Relaxed structures: RuIr3

In RuIr3, one Ir atom in 24 was replaced by Fe, Co or Cu. All runs used one cell of 32 atoms, in which the atoms and the lattice relaxed.

RuIr3 (Pm-3m), relaxed in r2SCAN:
{"group": "Pm-3m", "cell": {"a": 3.827}, "sites": [["Ir", "3c", 0, 0.5, 0.5], ["Ru", "1a", 0, 0, 0]]}

RuIr3 (Pm-3m), relaxed in HSE06:
{"group": "Pm-3m", "cell": {"a": 3.805}, "sites": [["Ir", "3c", 0, 0.5, 0.5], ["Ru", "1a", 0, 0, 0]]}

Fe substituting for Ir in RuIr3 (Pm-3m), 1 in 24, spin-polarized, relaxed in r2SCAN:
{"group": "P4/mmm", "cell": {"a": 7.645, "c": 7.649}, "sites": [["Fe", "1a", 0, 0, 0], ["Ir", "1b", 0, 0, 0.5], ["Ir", "1c", 0.5, 0.5, 0], ["Ir", "1d", 0.5, 0.5, 0.5], ["Ir", "2e", 0, 0.5, 0.5], ["Ir", "2f", 0, 0.5, 0], ["Ir", "8s", 0, 0.2498, 0.2498], ["Ir", "8t", 0.25, 0.5, 0.2502], ["Ru", "4j", 0.2494, 0.2494, 0], ["Ru", "4k", 0.2501, 0.2501, 0.5]]}

Fe substituting for Ir in RuIr3 (Pm-3m), 1 in 24, spin-polarized, relaxed in PBEsol:
{"group": "P4/mmm", "cell": {"a": 7.608, "c": 7.61}, "sites": [["Fe", "1a", 0, 0, 0], ["Ir", "1b", 0, 0, 0.5], ["Ir", "1c", 0.5, 0.5, 0], ["Ir", "1d", 0.5, 0.5, 0.5], ["Ir", "2e", 0, 0.5, 0.5], ["Ir", "2f", 0, 0.5, 0], ["Ir", "8s", 0, 0.2486, 0.2487], ["Ir", "8t", 0.25, 0.5, 0.25], ["Ru", "4j", 0.248, 0.248, 0], ["Ru", "4k", 0.2501, 0.2501, 0.5]]}

Fe substituting for Ir in RuIr3 (Pm-3m), 1 in 24, spin-polarized, relaxed in HSE06:
{"group": "P4/mmm", "cell": {"a": 7.604, "c": 7.613}, "sites": [["Fe", "1a", 0, 0, 0], ["Ir", "1b", 0, 0, 0.5], ["Ir", "1c", 0.5, 0.5, 0], ["Ir", "1d", 0.5, 0.5, 0.5], ["Ir", "2e", 0, 0.5, 0.5], ["Ir", "2f", 0, 0.5, 0], ["Ir", "8s", 0, 0.251, 0.251], ["Ir", "8t", 0.2498, 0.5, 0.2502], ["Ru", "4j", 0.2504, 0.2504, 0], ["Ru", "4k", 0.2499, 0.2499, 0.5]]}

Co substituting for Ir in RuIr3 (Pm-3m), 1 in 24, spin-polarized, relaxed in r2SCAN:
{"group": "P4/mmm", "cell": {"a": 7.639, "c": 7.641}, "sites": [["Co", "1a", 0, 0, 0], ["Ir", "1b", 0, 0, 0.5], ["Ir", "1c", 0.5, 0.5, 0], ["Ir", "1d", 0.5, 0.5, 0.5], ["Ir", "2e", 0, 0.5, 0.5], ["Ir", "2f", 0, 0.5, 0], ["Ir", "8s", 0, 0.2491, 0.2492], ["Ir", "8t", 0.2501, 0.5, 0.2502], ["Ru", "4j", 0.2487, 0.2487, 0], ["Ru", "4k", 0.2501, 0.2501, 0.5]]}

Co substituting for Ir in RuIr3 (Pm-3m), 1 in 24, spin-polarized, relaxed in PBEsol:
{"group": "P4/mmm", "cell": {"a": 7.607, "c": 7.604}, "sites": [["Co", "1a", 0, 0, 0], ["Ir", "1b", 0, 0, 0.5], ["Ir", "1c", 0.5, 0.5, 0], ["Ir", "1d", 0.5, 0.5, 0.5], ["Ir", "2e", 0, 0.5, 0.5], ["Ir", "2f", 0, 0.5, 0], ["Ir", "8s", 0, 0.2485, 0.2485], ["Ir", "8t", 0.2501, 0.5, 0.2501], ["Ru", "4j", 0.2483, 0.2483, 0], ["Ru", "4k", 0.2501, 0.2501, 0.5]]}

Co substituting for Ir in RuIr3 (Pm-3m), 1 in 24, spin-polarized, relaxed in HSE06:
{"group": "P4/mmm", "cell": {"a": 7.602, "c": 7.607}, "sites": [["Co", "1a", 0, 0, 0], ["Ir", "1b", 0, 0, 0.5], ["Ir", "1c", 0.5, 0.5, 0], ["Ir", "1d", 0.5, 0.5, 0.5], ["Ir", "2e", 0, 0.5, 0.5], ["Ir", "2f", 0, 0.5, 0], ["Ir", "8s", 0, 0.2509, 0.2509], ["Ir", "8t", 0.2498, 0.5, 0.2502], ["Ru", "4j", 0.2508, 0.2508, 0], ["Ru", "4k", 0.2499, 0.2499, 0.5]]}

Cu substituting for Ir in RuIr3 (Pm-3m), 1 in 24, relaxed in r2SCAN:
{"group": "P4/mmm", "cell": {"a": 7.643, "c": 7.644}, "sites": [["Cu", "1a", 0, 0, 0], ["Ir", "1b", 0, 0, 0.5], ["Ir", "1c", 0.5, 0.5, 0], ["Ir", "1d", 0.5, 0.5, 0.5], ["Ir", "2e", 0, 0.5, 0.5], ["Ir", "2f", 0, 0.5, 0], ["Ir", "8s", 0, 0.2507, 0.251], ["Ir", "8t", 0.2502, 0.5, 0.2502], ["Ru", "4j", 0.2504, 0.2504, 0], ["Ru", "4k", 0.2502, 0.2502, 0.5]]}

Cu substituting for Ir in RuIr3 (Pm-3m), 1 in 24, relaxed in PBEsol:
{"group": "P4/mmm", "cell": {"a": 7.614, "c": 7.614}, "sites": [["Cu", "1a", 0, 0, 0], ["Ir", "1b", 0, 0, 0.5], ["Ir", "1c", 0.5, 0.5, 0], ["Ir", "1d", 0.5, 0.5, 0.5], ["Ir", "2e", 0, 0.5, 0.5], ["Ir", "2f", 0, 0.5, 0], ["Ir", "8s", 0, 0.2506, 0.2509], ["Ir", "8t", 0.2502, 0.5, 0.2502], ["Ru", "4j", 0.2503, 0.2503, 0], ["Ru", "4k", 0.2502, 0.2502, 0.5]]}

Cu substituting for Ir in RuIr3 (Pm-3m), 1 in 24, relaxed in HSE06:
{"group": "P4/mmm", "cell": {"a": 7.6, "c": 7.603}, "sites": [["Cu", "1a", 0, 0, 0], ["Ir", "1b", 0, 0, 0.5], ["Ir", "1c", 0.5, 0.5, 0], ["Ir", "1d", 0.5, 0.5, 0.5], ["Ir", "2e", 0, 0.5, 0.5], ["Ir", "2f", 0, 0.5, 0], ["Ir", "8s", 0, 0.2514, 0.2515], ["Ir", "8t", 0.25, 0.5, 0.2502], ["Ru", "4j", 0.251, 0.251, 0], ["Ru", "4k", 0.25, 0.25, 0.5]]}
